Relaxed structures: ScZr5N6

In ScZr5N6, one Zr atom in 15 (site 3 of 3) was replaced by Sn or Hf. All runs used one cell of 36 atoms, in which the atoms and the lattice relaxed.

ScZr5N6 (C2/m), relaxed in PBEsol:
{"group": "C2/m", "cell": {"a": 5.556, "b": 9.638, "c": 5.549, "beta": 109.44}, "sites": [["N", "4i", 0.2472, 0, 0.7538], ["N", "8j", 0.2479, 0.165, 0.2493], ["Sc", "2a", 0, 0, 0], ["Zr", "2d", 0, 0.5, 0.5], ["Zr", "4g", 0, 0.3335, 0], ["Zr", "4h", 0, 0.1646, 0.5]]}

ScZr5N6 (C2/m), relaxed in r2SCAN+D3(BJ):
{"group": "C2/m", "cell": {"a": 5.577, "b": 9.673, "c": 5.571, "beta": 109.45}, "sites": [["N", "4i", 0.2469, 0, 0.7543], ["N", "8j", 0.2477, 0.1649, 0.2491], ["Sc", "2a", 0, 0, 0], ["Zr", "2d", 0, 0.5, 0.5], ["Zr", "4g", 0, 0.3336, 0], ["Zr", "4h", 0, 0.1642, 0.5]]}

ScZr5N6 (C2/m), relaxed in HSE06:
{"group": "C2/m", "cell": {"a": 5.569, "b": 9.66, "c": 5.566, "beta": 109.49}, "sites": [["N", "4i", 0.2465, 0, 0.7549], ["N", "8j", 0.2475, 0.1649, 0.2492], ["Sc", "2a", 0, 0, 0], ["Zr", "2d", 0, 0.5, 0.5], ["Zr", "4g", 0, 0.3339, 0], ["Zr", "4h", 0, 0.1639, 0.5]]}

Sn substituting for Zr (site 3 of 3) in ScZr5N6 (C2/m), 1 in 15, relaxed in r2SCAN:
36
Lattice="0.938 -4.8574 5.2773 0.938 4.8574 5.2773 -7.4787 0 5.2781" pbc="T T T"
Zr -0.973 -1.573 2.645
Zr -0.91 1.6 2.652
N 0.029 -3.238 3.94
N -2.807 1.603 3.948
N -2.786 -1.625 3.99
N -0.021 -0.032 3.986
Zr 0.913 1.621 5.225
Sc 0.926 -4.849 5.278
Zr -1.868 -3.239 5.278
Zr 0.918 -1.623 5.304
Sc -1.868 0.016 5.278
Zr -4.648 1.621 5.33
Zr -1.868 3.223 5.278
N -3.764 -3.238 6.615
N -6.528 -1.641 6.619
N -0.949 -1.625 6.565
N -3.715 -0.032 6.569
N -0.928 1.603 6.608
Zr -2.762 -1.573 7.911
Zr -0.031 -0.044 7.907
Zr -5.607 0.072 7.917
Zr -2.825 1.6 7.903
Zr -5.607 3.19 7.917
Zr -2.767 4.814 7.926
N -4.702 -4.82 9.218
N -4.686 -1.641 9.214
N 0.95 -1.578 9.245
N -1.887 0.014 9.282
N -4.637 1.601 9.288
Zr -3.715 3.235 10.528
Sc -3.723 0.009 10.555
N -5.639 -3.256 11.823
N 0.028 0.014 11.828
N -2.809 -1.578 11.865
N -5.574 0.037 11.893
Sn -4.669 1.613 13.194

Sn substituting for Zr (site 3 of 3) in ScZr5N6 (C2/m), 1 in 15, relaxed in PBEsol:
36
Lattice="0.9316 -4.8241 5.2404 0.9316 4.8241 5.2404 -7.4302 0 5.2417" pbc="T T T"
Zr -0.962 -1.568 2.626
Zr -0.912 1.591 2.626
N -2.782 1.594 3.926
N -2.771 -1.609 3.958
N -0.02 -0.02 3.954
Sc 0.918 -4.814 5.24
Zr -1.856 -3.217 5.241
Sc -1.856 0.01 5.241
Zr 0.909 1.61 5.198
Zr -1.856 3.207 5.241
Zr 0.911 -1.613 5.26
Zr -4.621 1.61 5.284
N -0.941 -1.609 6.524
N -3.692 -0.02 6.528
N -6.493 -1.618 6.564
N -0.929 1.594 6.556
Zr -2.75 -1.568 7.856
Zr -0.029 -0.035 7.854
Zr -5.571 0.057 7.862
Zr -2.8 1.591 7.856
Zr -5.571 3.176 7.862
Zr -2.751 4.789 7.868
N -4.663 -4.801 9.163
N -4.648 -1.618 9.16
N 0.941 -1.577 9.177
N -1.875 0.011 9.212
N -4.615 1.591 9.21
N 0.948 1.605 9.159
Sc -3.698 0.01 10.482
Zr -3.691 3.211 10.462
N -5.595 -3.233 11.753
N -2.79 -1.577 11.786
N -5.547 0.023 11.801
N 0.027 0.011 11.75
N -2.796 1.605 11.803
Sn -4.639 1.599 13.102

Sn substituting for Zr (site 3 of 3) in ScZr5N6 (C2/m), 1 in 15, relaxed in r2SCAN+D3(BJ):
36
Lattice="0.9348 -4.8395 5.2576 0.9348 4.8395 5.2576 -7.4506 0 5.2579" pbc="T T T"
Zr -0.969 -1.569 2.635
Zr -0.908 1.595 2.642
N 0.033 -3.227 3.923
N -2.796 1.597 3.933
N -2.775 -1.618 3.975
N -0.021 -0.032 3.972
Zr 0.91 1.615 5.207
Sc 0.924 -4.832 5.259
Zr -1.86 -3.227 5.258
Zr 0.917 -1.616 5.286
Sc -1.86 0.016 5.258
Zr -4.631 1.615 5.309
Zr -1.86 3.211 5.258
N -0.946 -1.618 6.54
N -3.7 -0.032 6.543
N -6.502 -1.636 6.596
N -0.925 1.597 6.583
Zr -2.752 -1.569 7.881
Zr -0.03 -0.043 7.877
Zr -5.586 0.071 7.887
Zr -2.813 1.595 7.874
Zr -5.586 3.179 7.887
Zr -2.756 4.797 7.896
N -4.687 -4.799 9.182
N -4.67 -1.636 9.177
N 0.948 -1.571 9.211
N -1.881 0.014 9.248
N -4.618 1.594 9.254
Sc -3.71 0.007 10.514
Zr -3.703 3.224 10.487
N -5.618 -3.245 11.777
N -2.799 -1.571 11.819
N -5.549 0.04 11.848
N 0.03 0.014 11.783
N -2.819 1.613 11.85
Sn -4.651 1.608 13.144

Sn substituting for Zr (site 3 of 3) in ScZr5N6 (C2/m), 1 in 15, relaxed in HSE06:
36
Lattice="0.9334 -4.8335 5.2504 0.9334 4.8335 5.2504 -7.4399 0 5.2507" pbc="T T T"
Zr -0.97 -1.563 2.633
Zr -0.905 1.591 2.641
N 0.038 -3.222 3.915
N -2.794 1.594 3.922
N -2.769 -1.618 3.972
N -0.024 -0.036 3.97
Zr 0.906 1.613 5.194
Sc 0.923 -4.826 5.252
Zr -1.858 -3.221 5.25
Zr 0.915 -1.612 5.283
Sc -1.858 0.018 5.25
Zr -4.621 1.613 5.307
Zr -1.858 3.204 5.25
N -0.946 -1.618 6.529
N -3.691 -0.036 6.531
N -6.49 -1.638 6.59
N -0.921 1.594 6.579
Zr -2.746 -1.563 7.868
Zr -0.032 -0.049 7.865
Zr -5.578 0.077 7.876
Zr -2.81 1.591 7.86
Zr -5.578 3.173 7.876
Zr -2.75 4.784 7.886
N -4.685 -4.788 9.168
N -4.665 -1.638 9.162
N 0.95 -1.566 9.197
N -1.88 0.014 9.239
N -4.607 1.594 9.243
Sc -3.705 0.007 10.499
Zr -3.697 3.221 10.469
N -5.614 -3.24 11.759
N -2.799 -1.566 11.805
N -5.536 0.046 11.834
N 0.032 0.014 11.763
N -2.82 1.612 11.836
Sn -4.644 1.608 13.126

Hf substituting for Zr (site 3 of 3) in ScZr5N6 (C2/m), 1 in 15, relaxed in r2SCAN:
36
Lattice="0.9356 -4.8498 5.2673 0.9356 4.8498 5.2673 -7.4568 0 5.2676" pbc="T T T"
Sc 0 0 0.004
Zr -0.939 -1.59 2.641
Zr -0.925 1.594 2.634
N -2.781 -1.601 3.958
N -0.023 -0.006 3.975
N -2.788 1.601 3.952
Zr -1.862 -3.233 5.267
Zr 0.934 -1.612 5.283
Sc -1.862 0.004 5.267
Zr -4.656 1.613 5.28
Zr 0.933 1.613 5.254
N -6.518 -1.628 6.604
N -0.943 -1.601 6.577
N -3.701 -0.006 6.56
N -6.538 1.596 6.574
N -0.936 1.601 6.583
Zr -2.785 -1.59 7.894
Zr -5.59 0.016 7.901
Zr 0 -0.01 7.902
Zr -2.798 1.594 7.901
Zr -2.788 4.84 7.9
N -4.696 -4.818 9.219
N -4.663 -1.628 9.199
N 0.949 -1.597 9.228
N -1.886 0.001 9.243
N -4.643 1.596 9.229
N 0.978 1.602 9.202
Zr -0.926 -1.615 10.535
Sc -3.724 0 10.53
Zr -3.722 3.238 10.52
N -2.801 -1.597 11.842
N 0.033 0.001 11.826
N -5.549 0.032 11.851
N -2.831 1.602 11.867
Zr -4.655 -1.605 13.169
Hf -4.655 1.592 13.169

Hf substituting for Zr (site 3 of 3) in ScZr5N6 (C2/m), 1 in 15, relaxed in PBEsol:
36
Lattice="0.9298 -4.8159 5.2284 0.9298 4.8159 5.2284 -7.4021 0 5.2272" pbc="T T T"
Sc 0 0 0.004
Zr -0.929 -1.583 2.62
Zr -0.921 1.586 2.614
N -2.763 -1.59 3.927
N -0.02 -0.003 3.943
N -2.766 1.59 3.923
Zr -1.847 -3.21 5.228
Zr 0.928 -1.602 5.239
Sc -1.847 0.002 5.228
Zr -4.622 1.603 5.235
Zr 0.927 1.603 5.221
N -6.472 -1.612 6.549
N -0.932 -1.59 6.529
N -3.675 -0.003 6.513
N -6.487 1.587 6.527
N -0.929 1.59 6.533
Zr -2.766 -1.583 7.836
Zr -5.549 0.01 7.842
Zr 0.002 -0.006 7.844
Zr -2.774 1.586 7.842
Zr -2.767 4.81 7.841
N -4.625 -1.612 9.134
N 0.967 1.591 9.139
N -4.657 -4.792 9.152
N 0.943 -1.588 9.157
N -1.869 0.001 9.172
N -4.61 1.587 9.156
Zr -3.694 3.214 10.445
Zr -0.918 -1.604 10.456
Sc -3.695 0 10.452
N 0.034 0.001 11.741
N -2.779 -1.588 11.755
N -5.511 0.024 11.759
N -2.803 1.591 11.774
Zr -4.619 -1.593 13.07
Hf -4.619 1.584 13.07

Hf substituting for Zr (site 3 of 3) in ScZr5N6 (C2/m), 1 in 15, relaxed in r2SCAN+D3(BJ):
36
Lattice="0.9323 -4.833 5.2482 0.9323 4.833 5.2482 -7.4308 0 5.2485" pbc="T T T"
Sc 0 0 0.004
Zr -0.935 -1.585 2.632
Zr -0.922 1.589 2.623
N -2.771 -1.595 3.944
N -2.778 1.595 3.938
N -0.023 -0.006 3.961
Zr -1.855 -3.221 5.248
Sc -1.855 0.003 5.248
Zr 0.93 1.608 5.235
Zr 0.931 -1.607 5.263
Zr -4.641 1.608 5.261
N -3.687 -0.006 6.536
N -6.515 1.59 6.549
N -6.496 -1.621 6.579
N -0.94 -1.595 6.553
N -0.933 1.595 6.558
Zr -2.775 -1.585 7.865
Zr -5.571 0.016 7.873
Zr 0 -0.01 7.874
Zr -2.789 1.589 7.873
Zr -2.778 4.823 7.871
N -4.68 -4.802 9.187
N -4.646 -1.621 9.166
N 0.945 -1.591 9.195
N -1.88 0.001 9.21
N -4.626 1.59 9.196
N 0.974 1.596 9.17
Zr -0.923 -1.609 10.496
Sc -3.711 0 10.492
Zr -3.709 3.226 10.481
N -2.791 -1.591 11.798
N -5.529 0.031 11.807
N 0.034 0.001 11.783
N -2.82 1.596 11.823
Zr -4.638 -1.599 13.121
Hf -4.638 1.587 13.121

Hf substituting for Zr (site 3 of 3) in ScZr5N6 (C2/m), 1 in 15, relaxed in HSE06:
36
Lattice="0.9294 -4.8276 5.2426 0.9294 4.8276 5.2426 -7.4242 0 5.2459" pbc="T T T"
Sc 0 -0.001 0.005
Zr -0.937 -1.579 2.63
Zr -0.921 1.583 2.621
N -2.767 -1.593 3.941
N -2.775 1.593 3.935
N -0.029 -0.007 3.96
Zr -1.855 -3.219 5.244
Sc -1.855 0.004 5.244
Zr 0.927 1.603 5.228
Zr 0.927 -1.603 5.259
Zr -4.637 1.603 5.26
N -0.943 -1.593 6.547
N -3.682 -0.007 6.528
N -6.512 1.588 6.544
N -6.494 -1.615 6.572
N -0.935 1.593 6.553
Zr -2.773 -1.579 7.858
Zr -5.567 0.019 7.867
Zr -0.004 -0.012 7.865
Zr -2.789 1.583 7.867
Zr -2.777 4.816 7.865
N -4.679 -4.799 9.185
N -4.64 -1.615 9.161
N 0.942 -1.59 9.185
N -1.884 0.002 9.205
N -4.623 1.588 9.189
N 0.967 1.593 9.161
Zr -0.926 -1.604 10.486
Sc -3.71 -0.001 10.483
Zr -3.707 3.225 10.471
N -2.793 -1.59 11.788
N -5.526 0.029 11.791
N 0.033 0.002 11.768
N -2.818 1.593 11.811
Zr -4.638 -1.595 13.109
Hf -4.638 1.584 13.109
